Na2InPb (F-43m)

Na2InPb was derived from Na2InGa (F-43m; itself made from LiIn by substitution) by replacing Ga by Pb.

PBEsol: plane-wave DFT (VASP), gave the structure
SevenNet-l3i5: machine-learned potential, relaxed for itself
r2SCAN: meta-GGA DFT (VASP), relaxed for itself
PBEsol+D3(BJ): plane-wave DFT (GPAW), relaxed for itself

Computing times, on virtual CPUs of a shared server
Method | k-points | One run
PBEsol (VASP) | 9×9×9 | not given
PBEsol+D3(BJ) (GPAW) | 9×9×9 | 65 s on 2 CPUs
r2SCAN (VASP) | 9×9×9 | not given
SevenNet-l3i5 | n/a | under 1 s on 1 CPU
One run is the wall time to compute the 4-atom cell from scratch, at fixed geometry with those k-points, plus any analysis of its bands, orbitals and charges, which differs between methods.

The density of states is a broadened average over interpolated bands, and can be 20% or more from the value at the Fermi level itself. The Fermi velocity is from interpolated bands, which at times puts it 10 to 20% too low.

The crystal is cubic, F-43m (No. 216), with a = 7.538 Å. Its sites are Na 4b (0, 0, 1/2), 4d (1/4, 1/4, 3/4); Pb 4c (1/4, 1/4, 1/4); In 4a (0, 0, 0).

At 0 K, PBEsol finds almost no stiffness against one strain.

Property | Method and value
Formation energy (eV/atom) | PBEsol gives −0.119, SevenNet-l3i5 gives −0.159, r2SCAN gives −0.187, PBEsol+D3(BJ) gives −0.145
Volume per atom (Å³) | PBEsol gives 26.77, SevenNet-l3i5 gives 28.22, r2SCAN gives 27.19, PBEsol+D3(BJ) gives 24.94
Density of states at E_F (states/eV per atom) | PBEsol gives 0.62, r2SCAN gives 0.60, PBEsol+D3(BJ) gives 0.58
Highest phonon at Γ (cm⁻¹) | PBEsol gives 153, SevenNet-l3i5 gives 132
Mean Fermi velocity (10⁵ m/s) | PBEsol gives 6.5, r2SCAN gives 6.3, PBEsol+D3(BJ) gives 6.8

It has no band gap in PBEsol.